Crystal record: PdNi3GeSi3 (R3)

The starting structure is that of NiSi (P2_13), with 1/4 of the Ni replaced by Pd and 1/4 of the Si replaced by Ge in one ordered arrangement.

We optimised the atoms and lattice with plane-wave r2SCAN in VASP, keeping the symmetry. For comparison we relaxed it with PBEsol (VASP) and the machine-learned potential SevenNet-0.

Computing times, on virtual CPUs of a shared AMD EPYC server
Method | k-points | One run
r2SCAN (VASP) | 9×9×9 | not given
r2SCAN (GPAW) | 9×9×9 | 10 min on 8 CPUs
PBEsol (VASP) | 9×9×9 | not given
SevenNet-0 | n/a | under 1 s on 1 CPU
One run is the wall time to compute the 8-atom cell from scratch, at fixed geometry with those k-points, plus any analysis of its bands, orbitals and charges, which differs between methods.

The properties listed below are for a state with no moment on Ni. The density of states is a broadened average over interpolated bands, and can be 20% or more from the value at the Fermi level itself. The k-mesh alone can make changes of about 3% in the density of states, so its trend here is hardly resolved.

Trigonal, R3 (No. 146, hexagonal axes), with a = 6.458 Å, c = 8.205 Å
Si 9b (0.1070, 0.4101, 0.060)
Ni 9b (0.0732, 0.6432, 0.280)
Ge 3a (0, 0, 0.837)
Pd 3a (0, 0, 0.146)

Method | Formation energy (eV/atom) | Volume per atom (Å³) | Bulk modulus (GPa) | Density of states at E_F (states/eV per atom)
r2SCAN | −0.247 | 12.35 | n/a | 0.34
PBEsol | −0.393 | 12.29 | n/a | 0.36
SevenNet-0 | −0.387 | 12.53 | 161 | n/a

It has no band gap in r2SCAN.

At 0 K, SevenNet-0 finds no imaginary vibration in a supercell of 64 atoms.